Relaxed structures: IrRhPd

Films of IrRhPd were cut with (0001), (10-10) or (10-11) faces. Each has the bulk's composition, and bare surfaces. Indices refer to the conventional cell of the ordered crystal (P-3m1). On the hexagonal axes of the simpler crystal in which Pd and Ir aren't told apart, (0001) is of the type {0001} and (10-10) is of the type {10-10}. The in-plane lattice was held at the bulk's, and all atoms relaxed.

IrRhPd (P-3m1), relaxed in PBEsol:
{"group": "P-3m1", "cell": {"a": 2.705, "c": 13.273}, "sites": [["Ir", "2d", "1/3", "2/3", 0.0827], ["Pd", "2d", "1/3", "2/3", 0.586], ["Rh", "2c", 0, 0, 0.2455]]}

The (0001) surface of IrRhPd (P-3m1), 13.3 Å film, relaxed in r2SCAN:
6
Lattice="2.719 0 0 -1.3595 2.3547 0 0 0 23.983" pbc="T T F"
Pd 1.359 0.785 6.475
Rh 0 0 8.733
Ir 0 1.57 10.886
Ir 1.359 0.785 13.097
Rh 0 0 15.25
Pd 0 1.57 17.508

The (0001) surface of IrRhPd (P-3m1), 13.3 Å film, relaxed in PBEsol:
6
Lattice="2.7052 0 0 -1.3526 2.3428 0 0 0 23.983" pbc="T T F"
Pd 1.353 0.781 6.508
Rh 0 0 8.743
Ir 0 1.562 10.889
Ir 1.353 0.781 13.094
Rh 0 0 15.239
Pd 0 1.562 17.475

The (10-10) surface of IrRhPd (P-3m1), 9.4 Å film, relaxed in r2SCAN:
24
Lattice="2.719 0 0 0 13.3617 0 0 0 21.5929" pbc="T T F"
Pd 0 7.987 6.495
Ir 0 1.122 6.679
Rh 1.359 3.246 7.312
Rh 1.359 10.145 7.388
Pd 0 5.529 7.832
Ir 0 12.258 8.016
Pd 1.359 7.809 8.84
Ir 1.359 1.111 8.905
Rh 0 3.324 9.662
Rh 0 10.077 9.667
Pd 1.359 5.563 10.327
Ir 1.359 12.258 10.395
Ir 0 1.103 11.198
Pd 0 7.799 11.266
Rh 1.359 3.285 11.926
Rh 1.359 10.038 11.93
Ir 0 12.251 12.688
Pd 0 5.553 12.753
Ir 1.359 1.104 13.577
Pd 1.359 7.833 13.761
Rh 0 3.217 14.205
Rh 0 10.116 14.281
Ir 1.359 12.24 14.914
Pd 1.359 5.375 15.098

The (10-10) surface of IrRhPd (P-3m1), 9.4 Å film, relaxed in PBEsol:
24
Lattice="2.7052 0 0 0 13.2728 0 0 0 21.5929" pbc="T T F"
Pd 0 7.919 6.534
Ir 0 1.123 6.689
Rh 1.353 3.238 7.333
Rh 1.353 10.061 7.403
Pd 0 5.499 7.869
Ir 0 12.174 8.024
Ir 1.353 1.105 8.912
Pd 1.353 7.754 8.856
Rh 0 3.305 9.662
Rh 0 10.002 9.671
Pd 1.353 5.526 10.335
Ir 1.353 12.172 10.393
Ir 0 1.101 11.2
Pd 0 7.747 11.258
Rh 1.353 3.271 11.922
Rh 1.353 9.967 11.931
Pd 0 5.518 12.737
Ir 0 12.168 12.681
Ir 1.353 1.099 13.569
Pd 1.353 7.774 13.724
Rh 0 3.212 14.19
Rh 0 10.035 14.26
Ir 1.353 12.15 14.904
Pd 1.353 5.354 15.059

The (10-11) surface of IrRhPd (P-3m1), 9.2 Å film, relaxed in r2SCAN:
24
Lattice="2.719 0 0 -1.3595 13.5676 0 0 0 21.8588" pbc="T T F"
Pd 0 8.109 6.496
Rh 1.359 10.382 7.023
Ir 0 12.576 7.402
Ir 0 1.292 7.706
Rh 1.359 3.558 8.01
Pd 0 5.911 8.194
Pd 1.359 8.33 8.838
Rh 0 10.71 9.299
Ir 1.359 13.004 9.65
Ir 1.359 1.754 9.955
Rh 0 4.048 10.295
Pd 1.359 6.392 10.65
Pd 0 8.819 11.209
Rh 1.359 11.163 11.563
Ir 0 13.456 11.903
Ir 0 2.206 12.209
Rh 1.359 4.5 12.559
Pd 0 6.88 13.021
Pd 1.359 9.299 13.665
Rh 0 11.653 13.849
Ir 0 0.351 14.153
Ir 1.359 2.635 14.457
Rh 0 4.828 14.836
Pd 1.359 7.102 15.363

The (10-11) surface of IrRhPd (P-3m1), 9.2 Å film, relaxed in PBEsol:
24
Lattice="2.7052 0 0 -1.3526 13.478 0 0 0 21.8588" pbc="T T F"
Pd 0 8.046 6.534
Rh 1.353 10.302 7.039
Ir 0 12.493 7.407
Ir 0 1.293 7.715
Rh 1.353 3.553 8.032
Pd 0 5.887 8.228
Pd 1.353 8.281 8.851
Rh 0 10.636 9.301
Ir 1.353 12.915 9.649
Ir 1.353 1.747 9.959
Rh 0 4.031 10.3
Pd 1.353 6.356 10.656
Pd 0 8.754 11.203
Rh 1.353 11.079 11.559
Ir 0 13.363 11.899
Ir 0 2.195 12.209
Rh 1.353 4.474 12.558
Pd 0 6.828 13.008
Pd 1.353 9.222 13.631
Rh 0 11.557 13.827
Ir 0 0.339 14.144
Ir 1.353 2.617 14.452
Rh 0 4.808 14.82
Pd 1.353 7.063 15.324
